Relaxed structures: Ga3Al3P5Sb

In Ga3Al3P5Sb, one Al atom in 9 (site 1 of 3) was replaced by Mg or Ge. All runs used one cell of 36 atoms, in which the atoms and the lattice relaxed.

Ga3Al3P5Sb (Cm), relaxed in r2SCAN:
{"group": "Cm", "cell": {"a": 17.188, "b": 3.943, "c": 7.891, "beta": 103.35}, "sites": [["Al", "2a", 0.1591, 0.5, 0.8479], ["Al", "2a", 0.3318, 0, 0.1669], ["Al", "2a", 0.497, 0.5, 0.0024], ["Ga", "2a", 0.0028, 0, 0.4959], ["Ga", "2a", 0.162, 0.5, 0.3154], ["Ga", "2a", 0.3475, 0, 0.6713], ["P", "2a", 0.0782, 0, 0.795], ["P", "2a", 0.0822, 0, 0.2843], ["P", "2a", 0.2496, 0.5, 0.1247], ["P", "2a", 0.4178, 0, 0.9666], ["P", "2a", 0.4215, 0, 0.4531], ["Sb", "2a", 0.2504, 0.5, 0.6264]]}

Ga3Al3P5Sb (Cm), relaxed in HSE06:
{"group": "Cm", "cell": {"a": 17.197, "b": 3.945, "c": 7.897, "beta": 103.35}, "sites": [["Al", "2a", 0.1592, 0.5, 0.8481], ["Al", "2a", 0.332, 0, 0.1668], ["Al", "2a", 0.4971, 0.5, 0.0025], ["Ga", "2a", 0.0028, 0, 0.496], ["Ga", "2a", 0.1621, 0.5, 0.315], ["Ga", "2a", 0.3473, 0, 0.6715], ["P", "2a", 0.0783, 0, 0.7954], ["P", "2a", 0.0822, 0, 0.284], ["P", "2a", 0.2499, 0.5, 0.1244], ["P", "2a", 0.418, 0, 0.9669], ["P", "2a", 0.4213, 0, 0.4529], ["Sb", "2a", 0.2502, 0.5, 0.6265]]}

Mg substituting for Al (site 1 of 3) in Ga3Al3P5Sb (Cm), 1 in 9, relaxed in r2SCAN:
36
Lattice="1.8274 3.8954 -7.7164 6.8794 1.9489 7.7234 8.7069 -5.8445 0.0056" pbc="T T T"
P 5.903 1.934 -6.738
Al 7.283 -0.001 -6.426
P 11.443 -1.953 -5.501
Ga 4.062 1.929 -5.258
P 8.345 0.006 -4.231
Ga 9.685 -1.948 -3.882
Sb 13.73 -0.009 -2.904
Sb 5.039 1.969 -2.868
Ga 6.721 -0.012 -2.517
Ga 6.75 3.919 -2.502
P 10.513 1.947 -1.672
P 10.439 -1.946 -1.585
P 1.725 -0.005 -1.55
Al 11.754 0.014 -1.174
Al 3.04 1.947 -1.155
P 7.258 -0.089 -0.259
P 7.331 -3.903 -0.237
P 7.265 3.99 -0.241
Al 8.645 -1.948 0.001
Mg 8.661 1.948 0.012
Al 17.358 0 0.057
P 12.782 0.015 0.974
P 4.111 1.948 0.964
Al 14.153 -1.92 1.288
Al 5.452 -0.027 1.281
P 9.617 -1.944 2.156
P 9.624 1.95 2.3
Ga 10.944 -3.889 2.411
Ga 10.932 0.015 2.443
P 15.219 -1.953 3.498
P 6.522 -0.004 3.485
Ga 7.897 -1.945 3.809
Ga 7.876 1.945 3.865
Sb 11.908 -0.018 4.831
Ga 13.609 -1.954 5.218
Al 9.927 -0.013 6.554

Mg substituting for Al (site 1 of 3) in Ga3Al3P5Sb (Cm), 1 in 9, relaxed in PBEsol (doubtful: it relaxed to a cell whose proportions differ from the given one's by over 8%):
36
Lattice="1.8244 3.8816 -7.6985 6.8701 1.9418 7.7058 8.6947 -5.8237 0.0062" pbc="T T T"
P 5.89 1.926 -6.719
Al 7.271 -0.001 -6.41
P 11.431 -1.947 -5.483
Ga 4.057 1.922 -5.241
P 8.337 0.008 -4.225
Ga 9.672 -1.941 -3.876
Sb 13.712 -0.01 -2.895
Sb 5.033 1.965 -2.858
Ga 6.716 -0.011 -2.515
Ga 6.75 3.906 -2.496
P 10.494 1.94 -1.676
P 10.42 -1.939 -1.588
P 1.717 -0.006 -1.551
Al 11.737 0.012 -1.17
Al 3.033 1.94 -1.151
P 7.242 -0.086 -0.257
P 7.318 -3.89 -0.232
P 7.251 3.973 -0.235
Al 8.633 -1.94 -0.001
Mg 8.651 1.94 0.011
Al 17.336 -0.001 0.062
P 12.759 0.016 0.976
P 4.103 1.941 0.965
Al 14.128 -1.912 1.289
Al 5.439 -0.027 1.281
P 9.607 -1.936 2.149
P 9.61 1.944 2.296
Ga 10.929 -3.874 2.407
Ga 10.917 0.015 2.442
P 15.201 -1.947 3.487
P 6.517 -0.004 3.473
Ga 7.89 -1.938 3.791
Ga 7.865 1.938 3.856
Sb 11.894 -0.02 4.823
Ga 13.598 -1.949 5.208
Al 9.912 -0.012 6.541

Mg substituting for Al (site 1 of 3) in Ga3Al3P5Sb (Cm), 1 in 9, relaxed in HSE06:
36
Lattice="1.8295 3.8983 -7.723 6.88 1.9515 7.7288 8.7091 -5.8491 0.0036" pbc="T T T"
P 5.911 1.935 -6.747
Al 7.289 -0.001 -6.434
P 11.447 -1.954 -5.511
Ga 4.067 1.93 -5.267
P 8.344 0.007 -4.238
Ga 9.688 -1.95 -3.886
Sb 13.726 -0.007 -2.909
Sb 5.034 1.973 -2.87
Ga 6.721 -0.015 -2.518
Ga 6.752 3.921 -2.501
P 10.517 1.95 -1.671
P 10.442 -1.947 -1.586
P 1.727 -0.004 -1.549
Al 11.759 0.013 -1.176
Al 3.042 1.949 -1.154
P 7.263 -0.088 -0.256
P 7.335 -3.905 -0.236
P 7.271 3.995 -0.237
Al 8.646 -1.95 -0.001
Mg 8.663 1.949 0.011
Al 17.364 0.002 0.054
P 12.791 0.016 0.969
P 4.118 1.95 0.962
Al 14.159 -1.921 1.285
Al 5.455 -0.028 1.28
P 9.617 -1.945 2.153
P 9.626 1.953 2.298
Ga 10.949 -3.892 2.406
Ga 10.936 0.014 2.437
P 15.219 -1.953 3.496
P 6.52 -0.002 3.485
Ga 7.898 -1.946 3.811
Ga 7.877 1.948 3.869
Sb 11.903 -0.016 4.831
Ga 13.611 -1.957 5.221
Al 9.93 -0.012 6.559

Ge substituting for Al (site 1 of 3) in Ga3Al3P5Sb (Cm), 1 in 9, relaxed in r2SCAN:
36
Lattice="1.8296 3.9525 -7.6918 6.734 1.9821 7.6647 8.5708 -5.945 -0.0366" pbc="T T T"
P 5.883 1.97 -6.747
Al 7.215 -0.01 -6.433
P 11.289 -1.983 -5.548
Ga 4.023 1.988 -5.294
P 8.233 -0.011 -4.238
Ga 9.549 -1.991 -3.913
Sb 13.551 -0.009 -2.909
Sb 4.966 1.963 -2.892
Ga 6.565 -0.004 -2.563
Ga 6.554 3.944 -2.558
P 10.286 -1.994 -1.611
P 1.708 0 -1.578
P 10.32 1.965 -1.623
Al 11.578 -0.027 -1.202
Al 3 1.973 -1.175
P 7.214 -3.957 -0.287
P 7.213 -0.044 -0.282
P 7.201 3.997 -0.273
Al 8.522 -2 -0.009
Al 17.075 0.012 -0.04
Ge 8.494 1.979 -0.026
P 12.62 -0.009 0.918
P 4.054 1.975 0.948
Al 13.943 -1.987 1.243
Al 5.379 -0.004 1.272
P 9.466 -1.99 2.15
P 9.444 1.982 2.156
Ga 10.776 -3.966 2.388
Ga 10.758 -0.007 2.366
P 14.959 -1.982 3.429
P 6.398 -0.012 3.459
Ga 7.717 -1.988 3.77
Ga 7.683 1.98 3.788
Sb 11.697 0.007 4.77
Ga 13.29 -1.971 5.108
Al 9.738 0.016 6.489

Ge substituting for Al (site 1 of 3) in Ga3Al3P5Sb (Cm), 1 in 9, relaxed in PBEsol (doubtful: it relaxed to a cell whose proportions differ from the given one's by over 8%):
36
Lattice="1.8248 3.926 -7.6742 6.711 1.9747 7.6489 8.5518 -5.9239 -0.0454" pbc="T T T"
P 5.873 1.95 -6.733
Al 7.2 -0.022 -6.423
P 11.261 -1.987 -5.545
Ga 4.017 1.978 -5.287
P 8.216 -0.024 -4.237
Ga 9.53 -1.994 -3.916
Sb 13.511 -0.021 -2.902
Sb 4.94 1.946 -2.886
Ga 6.554 -0.004 -2.567
Ga 6.539 3.915 -2.56
P 10.252 -1.993 -1.621
P 1.696 -0.003 -1.583
P 10.274 1.946 -1.617
Al 11.542 -0.038 -1.197
Al 2.981 1.961 -1.167
P 7.192 -3.942 -0.296
P 7.192 -0.029 -0.287
P 7.175 3.95 -0.277
Al 17.026 -0.003 -0.05
Al 8.504 -1.991 -0.012
Ge 8.476 1.965 -0.017
P 12.592 -0.021 0.914
P 4.035 1.962 0.95
Al 13.906 -1.996 1.235
Al 5.363 -0.001 1.269
P 9.444 -1.984 2.146
P 9.423 1.967 2.153
Ga 10.748 -3.953 2.377
Ga 10.736 -0.013 2.358
P 14.924 -1.983 3.41
P 6.383 -0.015 3.446
Ga 7.697 -1.982 3.755
Ga 7.664 1.967 3.776
Sb 11.66 0.003 4.762
Ga 13.262 -1.966 5.085
Al 9.704 0.017 6.478
